Crystal record: CaLiNiP2 (I-4m2)

This crystal was modelled from BaAgNiP2 (I-4m2; itself made from BaNi2As2 by substitution) by replacing Ba by Ca, then replacing Ag by Li.

We optimised the atoms and lattice with plane-wave PBEsol in VASP, keeping the symmetry. For comparison we relaxed it with the machine-learned potential MACE-MPA-0.

Computing times, on virtual CPUs of a shared server
Method | k-points | One run
PBEsol (VASP) | 10×10×10 | 88 s on 1 CPU
r2SCAN (VASP) | 10×10×10 | 7.6 min on 2 CPUs
MACE-MPA-0 | n/a | under 1 s on 1 CPU
One run is the wall time to compute the 5-atom cell from scratch, at fixed geometry with those k-points, plus any analysis of its bands, orbitals and charges, which differs between methods.

The density of states is a broadened average over interpolated bands, and can be 20% or more from the value at the Fermi level itself. The properties listed below are for a state with no moment on Ni. The formation energy's elemental references include orthorhombic P.

The crystal is tetragonal (I-4m2). Its primitive cell in POSCAR format:
CaLiNiP2
1.0
-3.8915 0 0
0 3.8915 0
1.9457 -1.9457 -4.7784
P Ni Li Ca
2 1 1 1
Direct
0.618 0.618 0.2361
0.382 0.382 0.7639
0.75 0.25 0.5
0.25 0.75 0.5
0 0 0

Formation energy (eV/atom): PBEsol gives −0.893, MACE-MPA-0 gives −0.847
Volume per atom (Å³): PBEsol gives 14.47, MACE-MPA-0 gives 15.30
Bulk modulus (GPa): MACE-MPA-0 gives 81
Density of states at E_F (states/eV per atom): PBEsol gives 0.26
Highest phonon at Γ (cm⁻¹): MACE-MPA-0 gives 460

It has no band gap in PBEsol, and the states at the Fermi level are mainly Ni d and P p.

At 0 K, local-orbital BLYP in the program SIESTA finds no imaginary vibration at the zone centre.